Relaxed structures: BiTaS4

One point defect at a time was put into BiTaS4: Ta vacancy; Bi vacancy. The perfect cell has 36 atoms. Its lattice was held, and the atoms relaxed.

BiTaS4 (Cm), relaxed in r2SCAN+D3(BJ):
{"group": "Cm", "cell": {"a": 12.314, "b": 3.515, "c": 6.587, "beta": 99.85}, "sites": [["Bi", "2a", 0.0186, 0, 0.008], ["S", "2a", 0.1221, 0, 0.6523], ["S", "2a", 0.1364, 0.5, 0.2632], ["S", "2a", 0.3707, 0.5, 0.5963], ["S", "2a", 0.3715, 0, 0.1637], ["Ta", "2a", 0.4869, 0, 0.4852]]}

BiTaS4 (Cm), relaxed in r2SCAN+D3(BJ)-ATM:
{"group": "Cm", "cell": {"a": 12.407, "b": 3.519, "c": 6.598, "beta": 99.66}, "sites": [["Bi", "2a", 0.0192, 0, 0.0087], ["S", "2a", 0.1207, 0, 0.6508], ["S", "2a", 0.1356, 0.5, 0.2626], ["S", "2a", 0.3713, 0.5, 0.5969], ["S", "2a", 0.3729, 0, 0.1645], ["Ta", "2a", 0.4864, 0, 0.4852]]}

A neutral Ta vacancy in BiTaS4 (Cm), 36-atom cell, relaxed in r2SCAN+D3(BJ):
35
Lattice="5.2591 -5.2723 6.3055 -5.2591 -5.2723 -6.3055 7.0467 -5.2723 -6.747" pbc="T T T"
S 2.718 -10.545 -10.368
Ta 1.048 -8.8 -9.8
S -0.7 -8.908 -8.221
S 5.225 -10.545 -7.773
S 2.479 -8.673 -7.738
Bi 0.581 -7.049 -6.764
Bi 1.034 -10.545 -6.507
S 4.961 -5.272 -4.688
S 5.12 -12.327 -4.633
S 5.12 -8.762 -4.633
S 2.019 -7.233 -4.255
S 2.341 -10.545 -4.092
S 8.108 -12.318 -4.038
S 8.108 -8.772 -4.038
S 0.073 -6.748 -3.652
S 0.073 -3.797 -3.652
Ta 6.668 -10.545 -3.45
Ta 6.308 -7.017 -3.494
Ta 0.764 -8.919 -3.078
S 4.641 -10.545 -2.09
S 4.559 -6.909 -1.916
S -1.373 -8.796 -1.764
S -1.373 -1.749 -1.764
S 7.738 -7.144 -1.433
S 7.726 -10.545 -1.248
S 1.906 -8.87 -1.103
S 1.906 -1.675 -1.103
Bi 12.027 -10.545 -0.553
S 1.767 -5.272 -0.645
Bi 5.84 -8.768 -0.458
Bi -0.121 -6.975 -0.145
Bi -0.121 -3.569 -0.145
S 7.279 -8.584 2.05
S 4.498 -5.272 2.154
Ta 6.023 -6.898 3.227

A neutral Ta vacancy in BiTaS4 (Cm), 36-atom cell, relaxed in PBE+D3(BJ):
35
Lattice="4.9833 -5.2626 6.2155 -4.9833 -5.2626 -6.2155 6.8268 -5.2626 -6.7756" pbc="T T T"
S 2.99 -10.525 -10.443
Ta 1.394 -8.782 -9.705
S 5.382 -14.031 -8.532
S 5.382 -7.019 -8.532
S -0.599 -8.852 -8.195
S 4.913 -10.525 -7.683
S 2.607 -8.713 -7.668
Bi 6.714 -12.25 -6.877
Bi 6.714 -8.801 -6.877
Bi 0.658 -7.025 -6.73
S 4.935 -12.334 -4.508
S 4.935 -8.716 -4.508
S 4.883 -5.263 -4.531
S 7.977 -12.261 -4.241
S 7.977 -8.789 -4.241
S 1.983 -7.205 -4.151
S 1.983 -3.32 -4.151
S 2.232 -10.525 -4.022
S -0.06 -6.752 -3.784
S -0.06 -3.773 -3.784
Ta 6.435 -10.525 -3.505
Ta 6.378 -7.006 -3.49
Ta 0.66 -8.911 -3.077
S 4.412 -10.525 -2.109
S 4.384 -6.936 -1.98
S 7.59 -7.075 -1.453
S 7.581 -10.525 -1.395
S 1.829 -8.857 -1.082
S 1.829 -1.668 -1.082
S 1.678 -5.263 -0.857
Bi 11.49 -10.525 -0.634
Bi 5.641 -8.763 -0.514
Bi 5.717 -5.263 -0.269
S 4.093 -5.263 2.003
Ta 5.643 -6.877 3.138

A neutral Ta vacancy in BiTaS4 (Cm), 36-atom cell, relaxed in r2SCAN+D3(BJ)-ATM:
35
Lattice="5.3127 -5.2785 6.3297 -5.3127 -5.2785 -6.3297 7.0875 -5.2785 -6.7472" pbc="T T T"
S 2.709 -10.557 -10.375
Ta 1.038 -8.811 -9.819
S -0.708 -8.92 -8.251
S 5.222 -10.557 -7.819
S 2.47 -8.679 -7.75
Bi 6.898 -12.258 -6.91
Bi 6.898 -8.856 -6.91
Bi 0.563 -7.061 -6.777
Bi 1.061 -10.557 -6.513
S 5.014 -5.278 -4.7
S 5.166 -12.331 -4.638
S 5.166 -8.783 -4.638
S 2.029 -7.246 -4.275
S 2.362 -10.557 -4.103
S 8.147 -12.337 -4.007
S 8.147 -8.776 -4.007
S 0.09 -6.756 -3.649
S 0.09 -3.801 -3.649
Ta 6.351 -7.024 -3.489
Ta 6.718 -10.557 -3.436
Ta 0.784 -8.928 -3.084
S 4.681 -10.557 -2.081
S 4.604 -6.916 -1.921
S -1.368 -8.824 -1.783
S -1.368 -1.733 -1.783
S 7.782 -7.157 -1.42
S 7.758 -10.557 -1.218
S 1.909 -8.869 -1.101
S 1.909 -1.688 -1.101
S 1.725 -5.278 -0.589
Bi 12.153 -10.557 -0.531
Bi 5.875 -8.775 -0.447
S 7.342 -8.589 2.055
S 4.57 -5.278 2.184
Ta 6.097 -6.908 3.245

A neutral Bi vacancy in BiTaS4 (Cm), 36-atom cell, relaxed in r2SCAN+D3(BJ):
35
Lattice="5.2591 -5.2723 6.3055 -5.2591 -5.2723 -6.3055 7.0467 -5.2723 -6.747" pbc="T T T"
S 3.047 -10.536 -10.577
Ta 1.416 -8.787 -9.714
S -0.491 -8.787 -8.006
S 2.708 -8.787 -7.788
Bi 6.86 -11.777 -6.705
Bi 6.86 -5.797 -6.705
Bi 0.842 -7.02 -6.53
S 5.953 -8.787 -4.619
S -1.019 -6.954 -4.529
S 8.306 -12.311 -4.272
S 5.237 -12.271 -4.208
S 5.237 -5.304 -4.208
S 8.699 -8.787 -3.874
S 2.015 -3.515 -3.76
S 1.936 -10.407 -3.706
S 1.936 -7.167 -3.706
Ta 6.94 -10.583 -3.291
Ta 0.2 -8.787 -3.318
Ta 6.94 -6.992 -3.291
Ta 0.366 -5.273 -3.178
S 10.33 -8.787 -2.546
S 4.91 -10.508 -1.823
S 4.91 -7.066 -1.823
S -1.529 -5.229 -1.845
S -1.529 -1.8 -1.845
S 8.119 -10.604 -1.288
S 8.119 -6.97 -1.288
S 1.706 -5.267 -1.166
S 1.706 -1.762 -1.166
S 0.83 -8.787 -0.978
Bi 6.142 -8.787 -0.183
Bi 6.101 -5.282 -0.224
S 4.304 -8.787 1.841
S 4.24 -5.348 1.777
Ta 5.626 -7.029 3.127

A neutral Bi vacancy in BiTaS4 (Cm), 36-atom cell, relaxed in PBE+D3(BJ):
35
Lattice="4.9833 -5.2626 6.2155 -4.9833 -5.2626 -6.2155 6.8268 -5.2626 -6.7756" pbc="T T T"
S 3.044 -10.5 -10.467
Ta 1.423 -8.771 -9.665
S 5.361 -10.407 -8.572
S 5.361 -7.135 -8.572
S -0.533 -8.771 -8.077
S 2.675 -8.771 -7.701
Bi 6.594 -11.892 -6.763
Bi 6.594 -5.65 -6.763
Bi 0.798 -7.005 -6.479
S 5.675 -8.771 -4.735
S 4.974 -12.235 -4.373
S -1.005 -6.949 -4.377
S 4.974 -5.307 -4.373
S 8.027 -12.305 -4.252
S 2.032 -10.433 -3.835
S 8.358 -8.771 -3.829
S 2.032 -7.109 -3.835
S 2.122 -3.508 -3.784
Ta 6.575 -10.555 -3.348
Ta 0.311 -8.771 -3.302
Ta 6.575 -6.987 -3.348
Ta 0.49 -5.269 -3.16
S 10.025 -8.771 -2.486
S 4.598 -10.46 -1.908
S 4.598 -7.082 -1.908
S 7.816 -10.628 -1.318
S 7.816 -6.914 -1.318
S 1.125 -8.771 -1.064
S 1.698 -5.226 -1.116
S 1.698 -1.791 -1.116
Bi 5.782 -5.274 -0.263
Bi 5.972 -8.771 -0.244
S 4.118 -8.771 1.83
S 3.978 -5.33 1.839
Ta 5.474 -7.011 3.055

A neutral Bi vacancy in BiTaS4 (Cm), 36-atom cell, relaxed in r2SCAN+D3(BJ)-ATM:
35
Lattice="5.3127 -5.2785 6.3297 -5.3127 -5.2785 -6.3297 7.0875 -5.2785 -6.7472" pbc="T T T"
S 3.058 -10.55 -10.592
Ta 1.425 -8.797 -9.729
S 5.544 -10.526 -8.585
S 5.544 -7.069 -8.585
S -0.493 -8.797 -8.023
S 2.707 -8.797 -7.802
Bi 6.923 -11.776 -6.698
Bi 6.923 -5.819 -6.698
Bi 0.83 -7.03 -6.544
S 6.015 -8.797 -4.603
S -1.036 -6.962 -4.55
S 8.371 -12.323 -4.262
S 5.299 -12.283 -4.195
S 5.299 -5.312 -4.195
S 8.764 -8.797 -3.866
S 1.987 -3.519 -3.77
S 1.911 -10.419 -3.699
S 1.911 -7.176 -3.699
Ta 7.006 -10.596 -3.277
Ta 0.181 -8.797 -3.323
Ta 7.006 -6.999 -3.277
Ta 0.328 -5.279 -3.194
S 10.396 -8.797 -2.54
S 4.966 -10.523 -1.816
S 4.966 -7.072 -1.816
S 8.174 -10.613 -1.27
S 8.174 -6.982 -1.27
S 1.71 -5.276 -1.199
S 1.71 -1.762 -1.199
S 0.801 -8.797 -0.974
Bi 6.19 -8.797 -0.172
Bi 6.143 -5.287 -0.215
S 4.331 -8.797 1.848
S 4.276 -5.354 1.779
Ta 5.641 -7.037 3.136
